Trigonal Na2TaNbSe6 from first principles

Na2TaNbSe6 was modelled from LiNbO3 (R3c) by replacing 50% of the Nb by Ta in an ordered pattern, then replacing Li by Na, then replacing O by Se.

How was it computed?
The geometry is from r2SCAN (VASP, 520 eV cutoff) under symmetry constraints. Single-point runs followed with the hybrid HSE06@PBE (GPAW). Values from PBE (VASP) follow a separate relaxation.

Computing times, on virtual CPUs of a shared server
Method | k-points | One run
r2SCAN (VASP) | 5×5×5 | not given
r2SCAN (GPAW) | 5×5×5 | 8.1 min on 8 CPUs
PBE (VASP) | 5×5×5 | not given
HSE06@PBE (GPAW) | 3×3×3 | 2.2 min on 4 CPUs
One run is the wall time to compute the 10-atom cell from scratch, at fixed geometry with those k-points, plus any analysis of its bands, orbitals and charges, which differs between methods.

A machine-learned potential finds that this structure, once disturbed, distorts and gains at least 43 meV per atom.

Where are the atoms?
data_Na2TaNbSe6
_symmetry_space_group_name_H-M 'R3'
_symmetry_Int_Tables_number 146
_cell_length_a 6.968
_cell_length_b 6.968
_cell_length_c 17.659
_cell_angle_alpha 90
_cell_angle_beta 90
_cell_angle_gamma 120
loop_
_atom_site_label
_atom_site_fract_x
_atom_site_fract_y
_atom_site_fract_z
Na1 0 0 0.2743
Na2 0 0 0.7698
Se1 0.0646 0.336 0.0652
Se2 0.6041 0.0045 0.2327
Ta1 0 0 0.0022
Nb1 0 0 0.5035

What is known of its stability?
At 0 K, the machine-learned potential SevenNet-0 finds it unstable against strain.

What does the calculation predict?
Property | r2SCAN | HSE06@PBE | PBE
Band gap (eV) | 0.88 | 1.53 | 0.65
Formation energy (eV/atom) | −0.891 | n/a | −0.722
Volume per atom (Å³) | 24.75 | n/a | 25.21
Harmonic-mean electron mass (m_e) | 0.529 | n/a | 0.471

In r2SCAN the gap is indirect; the valence edge is mainly Se p; the conduction edge is mainly Nb d and Ta d. Local-orbital PBE in the program CP2K has no result, as its relaxation didn't settle in 14 steps.